Relaxed structures: GeSe

Sheets with different numbers of (100) layers were taken from layered GeSe, stacked as in the bulk. Each sheet stands free in vacuum, and its atoms and in-plane lattice relaxed.

A sheet of GeSe (Pnma), 2 layers, relaxed in LDA (CP2K):
8
Lattice="3.8815 0 0 0 4.1281 0 0 0 21.295" pbc="T T F"
Se 0.97 1.996 6.694
Ge 2.911 3.726 6.704
Ge 0.97 1.654 9.198
Se 2.911 4.06 9.176
Se 0.97 0.069 12.119
Ge 2.911 2.474 12.097
Ge 0.97 0.402 14.591
Se 2.911 2.132 14.601

A sheet of GeSe (Pnma), 3 layers, relaxed in LDA (GPAW):
12
Lattice="3.8708 0 0 0 4.1077 0 0 0 26.8306" pbc="T T F"
Se 0.968 1.98 6.823
Ge 2.903 3.72 6.803
Ge 0.968 1.654 9.339
Se 2.903 4.033 9.283
Ge 2.903 2.454 12.065
Se 0.968 0.051 12.249
Se 2.903 2.105 14.581
Ge 0.968 0.4 14.766
Se 0.968 1.979 17.548
Ge 2.903 3.708 17.491
Ge 0.968 1.666 20.028
Se 2.903 4.034 20.008
